Relaxed structures: ZrTiN2

In ZrTiN2, every Ti atom was replaced by V or Hf. Each began in the structure of ZrTiN2, and the atoms and the lattice relaxed within its symmetry.

ZrHfN2 (P4/mmm), held on the lattice of ZrTiN2, relaxed in PBEsol (VASP):
{"group": "P4/mmm", "cell": {"a": 3.12, "c": 4.4}, "sites": [["Hf", "1d", 0.5, 0.5, 0.5], ["N", "1b", 0, 0, 0.5], ["N", "1c", 0.5, 0.5, 0], ["Zr", "1a", 0, 0, 0]]}
